Bi5SbSe4Te5 (Cm)

The starting structure is that of Bi2Te3 (R-3m), with 4/9 of the Te replaced by Se and 1/6 of the Bi replaced by Sb in one ordered arrangement.

Structure relaxed by PBE+D3(BJ) in the program VASP. Also run on that structure: the hybrid HSE06@PBE (GPAW). Relaxed separately: the machine-learned potential SevenNet-l3i5+D3(BJ).

Computing times, on virtual CPUs of a shared server
Method | k-points | One run
PBE+D3(BJ) (VASP) | 6×6×3 | not given
r2SCAN+D4 (VASP) | 6×6×3 | not given
HSE06@PBE (GPAW) | 3×3×2 | 12 min on 6 CPUs
SevenNet-l3i5+D3(BJ) | n/a | under 1 s on 1 CPU
One run is the wall time to compute the 15-atom cell from scratch, at fixed geometry with those k-points, plus any analysis of its bands, orbitals and charges, which differs between methods.

Spin-orbit coupling is left out of the properties listed below, though the crystal holds Bi and Te.

Property | PBE+D3(BJ) | HSE06@PBE | SevenNet-l3i5+D3(BJ)
Band gap (eV) | 0.18 | 0.35 | n/a
Formation energy (eV/atom) | −0.274 | n/a | −0.292
Volume per atom (Å³) | 30.93 | n/a | 30.90
Bulk modulus (GPa) | n/a | n/a | 34

The PBE+D3(BJ) gap is so narrow that the bands may be crossed or inverted. The tight-binding model GFN1-xTB disagrees on the volume per atom, giving 28.15 Å³.

At 0 K, SevenNet-l3i5+D3(BJ) finds no imaginary vibration in a supercell of 60 atoms.

The crystal is monoclinic (Cm). Its primitive cell in extended XYZ format, in Å:
15
Lattice="-0.8057 4.1834 0 -10.4575 -4.1833 -0.0002 4.7729 0.9192 9.846" pbc="T T T"
Se -7.322 -1.41 6.337
Se -4.038 1.392 6.252
Se -2.451 -0.472 3.552
Se 0.753 2.314 9.773
Sb -8.817 0.471 2.036
Te -11.219 0.009 0.018
Te -6.402 0.936 3.703
Te -7.287 -1.404 0.042
Te -0.08 -0.015 6.077
Te 0.819 2.327 3.709
Bi -1.697 1.842 1.994
Bi -1.689 1.844 7.865
Bi 2.356 0.454 7.905
Bi -4.753 -0.915 1.914
Bi -4.867 -0.937 7.746

Sb has 6 Te at 2.97 to 3.17 Å.